Relaxed structures: IrSnTe4

In IrSnTe4, a fraction x of the Sn atoms was replaced by Ge. Every composition used one cell of 12 atoms with 2 of these sites, and the atoms and the lattice relaxed.

IrSnTe4 (P-1), relaxed in PBEsol (our DFT code):
{"group": "P-1", "cell": {"a": 4.078, "b": 6.778, "c": 7.037, "alpha": 63.05, "beta": 73.31, "gamma": 72.73}, "sites": [["Ir", "1h", 0.5, 0.5, 0.5], ["Sn", "1a", 0, 0, 0], ["Te", "2i", 0.1256, 0.5077, 0.2394], ["Te", "2i", 0.3607, 0.9468, 0.3341]]}

IrSnTe4 (P-1), relaxed in r2SCAN (our DFT code):
{"group": "P-1", "cell": {"a": 4.095, "b": 6.987, "c": 7.237, "alpha": 118.63, "beta": 90.03, "gamma": 106.72}, "sites": [["Ir", "1f", 0.5, 0, 0.5], ["Sn", "1a", 0, 0, 0], ["Te", "2i", 0.1191, 0.2421, 0.7565], ["Te", "2i", 0.3662, 0.7289, 0.6728]]}

IrSnTe4 (P-1), relaxed in rMS-RPBEl (VASP):
{"group": "P-1", "cell": {"a": 4.084, "b": 6.837, "c": 7.222, "alpha": 62.23, "beta": 73.99, "gamma": 73.12}, "sites": [["Ir", "1h", 0.5, 0.5, 0.5], ["Sn", "1a", 0, 0, 0], ["Te", "2i", 0.1188, 0.5081, 0.2488], ["Te", "2i", 0.3638, 0.9475, 0.3309]]}

IrSnTe4 (P-1), relaxed in HSE06 (our DFT code):
{"group": "P-1", "cell": {"a": 4.075, "b": 6.886, "c": 7.195, "alpha": 118.55, "beta": 90.05, "gamma": 106.57}, "sites": [["Ir", "1f", 0.5, 0, 0.5], ["Sn", "1a", 0, 0, 0], ["Te", "2i", 0.1173, 0.2421, 0.7552], ["Te", "2i", 0.3667, 0.7264, 0.6729]]}

IrSnTe4 (P-1), relaxed in LDA (SIESTA):
{"group": "P-1", "cell": {"a": 4.049, "b": 6.773, "c": 6.967, "alpha": 63.38, "beta": 73.25, "gamma": 72.8}, "sites": [["Ir", "1h", 0.5, 0.5, 0.5], ["Sn", "1a", 0, 0, 0], ["Te", "2i", 0.1284, 0.5075, 0.2334], ["Te", "2i", 0.3607, 0.9438, 0.3364]]}

Ir2SnGeTe8 (P-1), relaxed in r2SCAN (our DFT code):
{"group": "P-1", "cell": {"a": 6.954, "b": 7.137, "c": 8.141, "alpha": 106.82, "beta": 106.69, "gamma": 109.16}, "sites": [["Ge", "1a", 0, 0, 0], ["Ir", "1e", 0.5, 0.5, 0], ["Ir", "1h", 0.5, 0.5, 0.5], ["Sn", "1b", 0, 0, 0.5], ["Te", "2i", 0.0521, 0.3236, 0.3381], ["Te", "2i", 0.0537, 0.321, 0.8515], ["Te", "2i", 0.4716, 0.2324, 0.1753], ["Te", "2i", 0.4847, 0.2377, 0.6795]]}

Ir2SnGeTe8 (P-1), relaxed in rMS-RPBEl (VASP):
{"group": "P-1", "cell": {"a": 6.801, "b": 7.051, "c": 8.132, "alpha": 106.73, "beta": 107.35, "gamma": 107.53}, "sites": [["Ge", "1a", 0, 0, 0], ["Ir", "1e", 0.5, 0.5, 0], ["Ir", "1h", 0.5, 0.5, 0.5], ["Sn", "1b", 0, 0, 0.5], ["Te", "2i", 0.0482, 0.3275, 0.3372], ["Te", "2i", 0.0499, 0.3249, 0.8509], ["Te", "2i", 0.4792, 0.2361, 0.1791], ["Te", "2i", 0.4918, 0.2419, 0.6835]]}

Ir2SnGeTe8 (P-1), relaxed in HSE06 (our DFT code):
{"group": "P-1", "cell": {"a": 6.848, "b": 7.103, "c": 8.104, "alpha": 107.29, "beta": 106.36, "gamma": 108.85}, "sites": [["Ge", "1a", 0, 0, 0], ["Ir", "1e", 0.5, 0.5, 0], ["Ir", "1h", 0.5, 0.5, 0.5], ["Sn", "1b", 0, 0, 0.5], ["Te", "2i", 0.0493, 0.3229, 0.3384], ["Te", "2i", 0.051, 0.3204, 0.8524], ["Te", "2i", 0.4726, 0.2336, 0.1743], ["Te", "2i", 0.4864, 0.2392, 0.6787]]}

Ir2SnGeTe8 (P-1), relaxed in LDA (SIESTA):
{"group": "P-1", "cell": {"a": 6.754, "b": 6.86, "c": 8.046, "alpha": 107.17, "beta": 107.14, "gamma": 106.68}, "sites": [["Ge", "1a", 0, 0, 0], ["Ir", "1e", 0.5, 0.5, 0], ["Ir", "1h", 0.5, 0.5, 0.5], ["Sn", "1b", 0, 0, 0.5], ["Te", "2i", 0.0515, 0.3331, 0.34], ["Te", "2i", 0.0537, 0.329, 0.8528], ["Te", "2i", 0.4797, 0.223, 0.1753], ["Te", "2i", 0.4909, 0.2281, 0.679]]}

IrGeTe4 (P-1), relaxed in PBEsol (our DFT code):
{"group": "P-1", "cell": {"a": 4.028, "b": 6.729, "c": 6.766, "alpha": 61.65, "beta": 72.7, "gamma": 72.64}, "sites": [["Ge", "1a", 0, 0, 0], ["Ir", "1h", 0.5, 0.5, 0.5], ["Te", "2i", 0.1267, 0.5237, 0.2217], ["Te", "2i", 0.3615, 0.9537, 0.3233]]}

IrGeTe4 (P-1), relaxed in LDA (SIESTA):
{"group": "P-1", "cell": {"a": 3.991, "b": 6.744, "c": 6.749, "alpha": 61.7, "beta": 72.83, "gamma": 72.82}, "sites": [["Ge", "1a", 0, 0, 0], ["Ir", "1h", 0.5, 0.5, 0.5], ["Te", "2i", 0.1288, 0.5236, 0.2173], ["Te", "2i", 0.3616, 0.9508, 0.3259]]}
